Crystal record: RbErFe4As4 (Cmmm)

The starting structure is that of KBaFe4As4 (Cmmm), with Ba replaced by Er, and K replaced by Rb.

Method
VASP relaxed the atoms and the lattice in PBE, with PBE PAW potentials (Fe_pv, As, Rb_sv, Er_3), a 520 eV cutoff, Gaussian smearing of 0.1 eV and 5×5×5 k-points along the computed cell's own vectors. The spins are collinear and spin–orbit coupling is left out, so no moment has an orbital part. An atom's moment is the part within a sphere round it, so the atoms' moments needn't add up to the cell's. In a test, such moments on V to Ni lay typically 0.2 to 0.4 μB from measured ordered moments. In a test, a search of spin orders like the one below ended with antiparallel spins for three in four known antiferromagnets, and with parallel ones for seven in eight ferromagnets.

Computing times, on virtual CPUs of a shared Intel Xeon server
Method | k-points | Work | Runs | Total CPU time
PBE (VASP) | 5×5×5 | 1 cell of 10 atoms, relaxed | 11 | 5.5 h
A total includes any relaxation, mostly from another method's geometry, and further runs for band edges, spin states, other properties or references, whose cells and meshes can differ.

The atoms moved far, or the cell changed much in shape, as it relaxed. So its bonds may not be those of the starting structure. The 4f electrons of Er are frozen in the core, as in Er³⁺, so no computed moment includes theirs. By Hund's rules the free ion has 9 μB, from spin and orbit together, and a crystal's field can lower that. The PBE formation energy is against the pure elements, each relaxed by the same method, and has no fitted corrections. In a test on known compounds, such values lay typically 0.05 eV per atom from measured enthalpies, and over 0.18 in one case of ten. It doesn't show whether the crystal is stable against other compounds.

Structure
The crystal is orthorhombic (Cmmm). Its 10-atom cell in POSCAR format:
RbErFe4As4
1.0
2.8145 -5.5798 0
2.8145 5.5798 0
0 0 5.6481
Fe As Rb Er
4 4 1 1
Direct
0.5 0 0.7438
0 0.5 0.2562
0 0.5 0.7438
0.5 0 0.2562
0.6456 0.3544 0
0.14 0.86 0.5
0.86 0.14 0.5
0.3544 0.6456 0
0 0 0
0.5 0.5 0.5

Spin moments in μB, without the 4f electrons of Er, in the same order of atoms:
PBE: 1.00 1.00 −1.00 −1.00 0.00 0.00 0.00 0.00 0.00 0.00

Results
Property | Method and value
Net spin moment of the 10-atom cell, without the 4f electrons of Er | PBE gives 0.00 μB
Formation energy | PBE gives −0.292 eV/atom
Volume | PBE gives 17.74 Å³ per atom

In PBE the state given has antiparallel spins that cancel, and no gap or one of under 0.1 eV. Its spins started with sizes of 3 μB on Fe. The crystal was first relaxed from a start with parallel spins, and two other patterns of signs were then tried at that geometry. The lower lay 2 meV per atom of Fe below the first state, so it was relaxed in its turn and is the one given. The first had no atom with a moment of 0.1 μB or more, with a net moment of 0.00 μB for this cell. So small a difference leaves the true order open. The relaxation kept the symmetry of the atoms and their starting spins. Any distortions of under 0.02 Å were then averaged out.